Relaxed structures: BaCaYNbO6

In BaCaYNbO6, every Nb atom was replaced by P, As, Ta or Bi. Each began in the structure of BaCaYNbO6, and the atoms and the lattice relaxed within its symmetry.

BaCaYBiO6 (F-43m), unstable to distortion according to a learned potential, relaxed in PBE (VASP):
{"group": "F-43m", "cell": {"a": 8.598}, "sites": [["Ba", "4c", 0.25, 0.25, 0.25], ["Bi", "4a", 0, 0, 0], ["Ca", "4d", 0.25, 0.25, 0.75], ["O", "24f", 0, 0, 0.2442], ["Y", "4b", 0, 0, 0.5]]}

BaCaYBiO6 (F-43m), held on the lattice of BaCaYNbO6, relaxed in PBE (VASP):
{"group": "F-43m", "cell": {"a": 8.425}, "sites": [["Ba", "4c", 0.25, 0.25, 0.25], ["Bi", "4a", 0, 0, 0], ["Ca", "4d", 0.25, 0.25, 0.75], ["O", "24f", 0, 0, 0.2446], ["Y", "4b", 0, 0, 0.5]]}
